Relaxed structures: Cd3Zn2S3Se2

In Cd3Zn2S3Se2, every Cd atom was replaced by Mg, Hg or Pb. Each began in the structure of Cd3Zn2S3Se2, and the atoms and the lattice relaxed within its symmetry.

Cd3Zn2S3Se2 (Cm), relaxed in r2SCAN (VASP):
{"group": "Cm", "cell": {"a": 13.592, "b": 4.074, "c": 10.012, "beta": 119.33}, "sites": [["Cd", "2a", 0.1085, 0.5, 0.4194], ["Cd", "2a", 0.4019, 0, 0.5982], ["Cd", "2a", 0.4897, 0.5, 0.99], ["S", "2a", 0.0107, 0, 0.7504], ["S", "2a", 0.2083, 0, 0.5812], ["S", "2a", 0.2864, 0.5, 0.9398], ["Se", "2a", 0.1089, 0.5, 0.1562], ["Se", "2a", 0.3897, 0, 0.3263], ["Zn", "2a", 0.1993, 0, 0.809], ["Zn", "2a", 0.2967, 0.5, 0.1796]]}

Cd3Zn2S3Se2 (Cm), relaxed in PBE (CP2K):
{"group": "Cm", "cell": {"a": 13.771, "b": 4.136, "c": 10.144, "beta": 119.34}, "sites": [["Cd", "2a", 0.1077, 0.5, 0.4193], ["Cd", "2a", 0.4024, 0, 0.5994], ["Cd", "2a", 0.4906, 0.5, 0.9912], ["S", "2a", 0.011, 0, 0.7509], ["S", "2a", 0.2079, 0, 0.5804], ["S", "2a", 0.2863, 0.5, 0.9392], ["Se", "2a", 0.1087, 0.5, 0.1562], ["Se", "2a", 0.3892, 0, 0.3267], ["Zn", "2a", 0.1995, 0, 0.8082], ["Zn", "2a", 0.2966, 0.5, 0.1784]]}

Mg3Zn2S3Se2 (Cm), relaxed in PBEsol (VASP):
{"group": "Cm", "cell": {"a": 13.242, "b": 3.984, "c": 9.779, "beta": 119.41}, "sites": [["Mg", "2a", 0.0088, 0, 0.0109], ["Mg", "2a", 0.0978, 0.5, 0.3963], ["Mg", "2a", 0.39, 0, 0.582], ["S", "2a", 0.2101, 0, 0.0599], ["S", "2a", 0.2931, 0.5, 0.4282], ["S", "2a", 0.4944, 0.5, 0.2509], ["Se", "2a", 0.1052, 0.5, 0.6634], ["Se", "2a", 0.3964, 0, 0.847], ["Zn", "2a", 0.2027, 0, 0.8171], ["Zn", "2a", 0.3014, 0.5, 0.1944]]}

Hg3Zn2S3Se2 (Cm), relaxed in PBEsol (VASP):
{"group": "Cm", "cell": {"a": 13.535, "b": 4.069, "c": 9.993, "beta": 119.16}, "sites": [["Hg", "2a", 0.0119, 0, 0.0098], ["Hg", "2a", 0.097, 0.5, 0.4032], ["Hg", "2a", 0.3911, 0, 0.5787], ["S", "2a", 0.215, 0, 0.0612], ["S", "2a", 0.2909, 0.5, 0.4171], ["S", "2a", 0.4883, 0.5, 0.2486], ["Se", "2a", 0.1117, 0.5, 0.6764], ["Se", "2a", 0.3906, 0, 0.8429], ["Zn", "2a", 0.2036, 0, 0.8215], ["Zn", "2a", 0.3, 0.5, 0.1908]]}

Hg3Zn2S3Se2 (Cm), relaxed in PBE (CP2K):
{"group": "Cm", "cell": {"a": 13.818, "b": 4.154, "c": 10.193, "beta": 119.17}, "sites": [["Hg", "2a", 0.0115, 0, 0.0087], ["Hg", "2a", 0.0965, 0.5, 0.4026], ["Hg", "2a", 0.3915, 0, 0.5789], ["S", "2a", 0.2152, 0, 0.0612], ["S", "2a", 0.291, 0.5, 0.417], ["S", "2a", 0.4878, 0.5, 0.2481], ["Se", "2a", 0.112, 0.5, 0.6765], ["Se", "2a", 0.3905, 0, 0.8431], ["Zn", "2a", 0.2037, 0, 0.8223], ["Zn", "2a", 0.3004, 0.5, 0.1915]]}

Pb3Zn2S3Se2 (Cm), relaxed in PBEsol (VASP):
{"group": "Cm", "cell": {"a": 15.781, "b": 4.043, "c": 10.923, "beta": 131.1}, "sites": [["Pb", "2a", 0.1588, 0, 0.5049], ["Pb", "2a", 0.3201, 0.5, 0.4582], ["Pb", "2a", 0.4696, 0.5, 0.9309], ["S", "2a", 0.182, 0, 0.9718], ["S", "2a", 0.2199, 0.5, 0.7159], ["S", "2a", 0.4392, 0, 0.6748], ["Se", "2a", 0.0231, 0.5, 0.158], ["Se", "2a", 0.4283, 0.5, 0.3385], ["Zn", "2a", 0.136, 0.5, 0.829], ["Zn", "2a", 0.3729, 0, 0.1679]]}

Pb3Zn2S3Se2 (Cm), relaxed in PBE (CP2K):
{"group": "Cm", "cell": {"a": 16.204, "b": 4.116, "c": 11.318, "beta": 131.62}, "sites": [["Pb", "2a", 0.1604, 0, 0.5157], ["Pb", "2a", 0.3251, 0.5, 0.4576], ["Pb", "2a", 0.468, 0.5, 0.9339], ["S", "2a", 0.182, 0, 0.9702], ["S", "2a", 0.2195, 0.5, 0.7201], ["S", "2a", 0.4392, 0, 0.6706], ["Se", "2a", 0.0194, 0.5, 0.1518], ["Se", "2a", 0.4291, 0.5, 0.3357], ["Zn", "2a", 0.1356, 0.5, 0.8301], ["Zn", "2a", 0.3717, 0, 0.1644]]}

Pb3Zn2S3Se2 (Cm), held on the lattice of Cd3Zn2S3Se2, relaxed in r2SCAN (VASP):
{"group": "Cm", "cell": {"a": 13.594, "b": 4.074, "c": 10.012, "beta": 119.34}, "sites": [["Pb", "2a", 0.0187, 0, 0.972], ["Pb", "2a", 0.132, 0.5, 0.5361], ["Pb", "2a", 0.3082, 0, 0.4174], ["S", "2a", 0.1682, 0.5, 0.1761], ["S", "2a", 0.3909, 0, 0.111], ["S", "2a", 0.4623, 0.5, 0.4577], ["Se", "2a", 0.1165, 0.5, 0.8046], ["Se", "2a", 0.3223, 0, 0.7114], ["Zn", "2a", 0.2345, 0, 0.8753], ["Zn", "2a", 0.3463, 0.5, 0.1885]]}

Pb3Zn2S3Se2 (Cm), held on the lattice of Cd3Zn2S3Se2, relaxed in PBEsol (VASP):
{"group": "Cm", "cell": {"a": 13.487, "b": 4.047, "c": 9.943, "beta": 119.32}, "sites": [["Pb", "2a", 0.0147, 0, 0.9659], ["Pb", "2a", 0.1316, 0.5, 0.5361], ["Pb", "2a", 0.3048, 0, 0.4129], ["S", "2a", 0.1688, 0.5, 0.1757], ["S", "2a", 0.395, 0, 0.1121], ["S", "2a", 0.4633, 0.5, 0.4604], ["Se", "2a", 0.1146, 0.5, 0.8056], ["Se", "2a", 0.3243, 0, 0.7135], ["Zn", "2a", 0.2348, 0, 0.8778], ["Zn", "2a", 0.3481, 0.5, 0.19]]}

Pb3Zn2S3Se2 (Cm), held on the lattice of Cd3Zn2S3Se2, relaxed in PBE (CP2K):
{"group": "Cm", "cell": {"a": 13.772, "b": 4.136, "c": 10.144, "beta": 119.34}, "sites": [["Pb", "2a", 0.0213, 0, 0.9793], ["Pb", "2a", 0.1359, 0.5, 0.5409], ["Pb", "2a", 0.3138, 0, 0.4209], ["S", "2a", 0.1686, 0.5, 0.1785], ["S", "2a", 0.3888, 0, 0.1063], ["S", "2a", 0.4628, 0.5, 0.4521], ["Se", "2a", 0.1124, 0.5, 0.8025], ["Se", "2a", 0.3205, 0, 0.7091], ["Zn", "2a", 0.2312, 0, 0.8745], ["Zn", "2a", 0.3448, 0.5, 0.1859]]}
